Relaxed structures: Ga2AlBN4

In Ga2AlBN4, every Ga atom was replaced by Sc or In. Each began in the structure of Ga2AlBN4, and the atoms and the lattice relaxed within its symmetry.

Ga2AlBN4 (Pm), unstable to distortion according to a learned potential, relaxed in r2SCAN (VASP):
{"group": "Pm", "cell": {"a": 4.879, "b": 3.025, "c": 5.265, "beta": 90.64}, "sites": [["Al", "1b", 0.5107, 0.5, 0.1762], ["B", "1a", 0.9915, 0, 0.3462], ["Ga", "1a", 0.4982, 0, 0.6512], ["Ga", "1b", 0.0002, 0.5, 0.836], ["N", "1a", 0.1041, 0, 0.6238], ["N", "1a", 0.6714, 0, 0.3247], ["N", "1b", 0.1173, 0.5, 0.2007], ["N", "1b", 0.6066, 0.5, 0.8412]]}

Sc2AlBN4 (Pm), unstable to distortion according to a learned potential, relaxed in r2SCAN (VASP):
{"group": "Pm", "cell": {"a": 4.622, "b": 3.052, "c": 5.831, "beta": 92.12}, "sites": [["Al", "1b", 0.5538, 0.5, 0.1521], ["B", "1a", 0.0266, 0, 0.3734], ["N", "1a", 0.8035, 0, 0.1797], ["N", "1a", 0.9452, 0, 0.6236], ["N", "1b", 0.2518, 0.5, 0.3471], ["N", "1b", 0.4499, 0.5, 0.8473], ["Sc", "1a", 0.4738, 0, 0.6064], ["Sc", "1b", 0.9954, 0.5, 0.8704]]}

Sc2AlBN4 (Pm), unstable to distortion according to a learned potential, relaxed in PBEsol (VASP):
{"group": "Pm", "cell": {"a": 4.598, "b": 3.025, "c": 5.828, "beta": 91.95}, "sites": [["Al", "1b", 0.5526, 0.5, 0.1524], ["B", "1a", 0.0308, 0, 0.373], ["N", "1a", 0.8062, 0, 0.1779], ["N", "1a", 0.9444, 0, 0.6239], ["N", "1b", 0.2479, 0.5, 0.3493], ["N", "1b", 0.4487, 0.5, 0.8464], ["Sc", "1a", 0.4753, 0, 0.6072], ["Sc", "1b", 0.9942, 0.5, 0.87]]}

In2AlBN4 (Pm), unstable to distortion according to a learned potential, relaxed in r2SCAN (VASP):
{"group": "Pm", "cell": {"a": 5.018, "b": 3.198, "c": 5.711, "beta": 91.53}, "sites": [["Al", "1b", 0.5168, 0.5, 0.1738], ["B", "1a", 0.9887, 0, 0.3522], ["In", "1a", 0.5029, 0, 0.6328], ["In", "1b", 0.0125, 0.5, 0.8536], ["N", "1a", 0.0793, 0, 0.6058], ["N", "1a", 0.683, 0, 0.2985], ["N", "1b", 0.1341, 0.5, 0.2234], ["N", "1b", 0.5828, 0.5, 0.86]]}

In2AlBN4 (Pm), unstable to distortion according to a learned potential, relaxed in PBEsol (VASP):
{"group": "Pm", "cell": {"a": 5.025, "b": 3.174, "c": 5.703, "beta": 91.24}, "sites": [["Al", "1b", 0.5154, 0.5, 0.1753], ["B", "1a", 0.9907, 0, 0.3495], ["In", "1a", 0.5025, 0, 0.6331], ["In", "1b", 0.0114, 0.5, 0.853], ["N", "1a", 0.0814, 0, 0.6044], ["N", "1a", 0.6842, 0, 0.2998], ["N", "1b", 0.1304, 0.5, 0.2244], ["N", "1b", 0.584, 0.5, 0.8606]]}

Sc2AlBN4 (Pm), held on the lattice of Ga2AlBN4, relaxed in r2SCAN (VASP):
{"group": "Pm", "cell": {"a": 4.879, "b": 3.025, "c": 5.265, "beta": 90.64}, "sites": [["Al", "1b", 0.5487, 0.5, 0.1429], ["B", "1a", 0.0229, 0, 0.381], ["N", "1a", 0.7762, 0, 0.1991], ["N", "1a", 0.9537, 0, 0.6491], ["N", "1b", 0.2226, 0.5, 0.3143], ["N", "1b", 0.4464, 0.5, 0.8234], ["Sc", "1a", 0.5046, 0, 0.5897], ["Sc", "1b", 0.0249, 0.5, 0.9006]]}

Sc2AlBN4 (Pm), held on the lattice of Ga2AlBN4, relaxed in PBEsol (VASP):
{"group": "Pm", "cell": {"a": 4.881, "b": 3.014, "c": 5.259, "beta": 90.53}, "sites": [["Al", "1b", 0.5481, 0.5, 0.1431], ["B", "1a", 0.0266, 0, 0.3804], ["N", "1a", 0.7788, 0, 0.1977], ["N", "1a", 0.9513, 0, 0.6497], ["N", "1b", 0.2198, 0.5, 0.3159], ["N", "1b", 0.4427, 0.5, 0.8222], ["Sc", "1a", 0.5083, 0, 0.5906], ["Sc", "1b", 0.0245, 0.5, 0.9004]]}
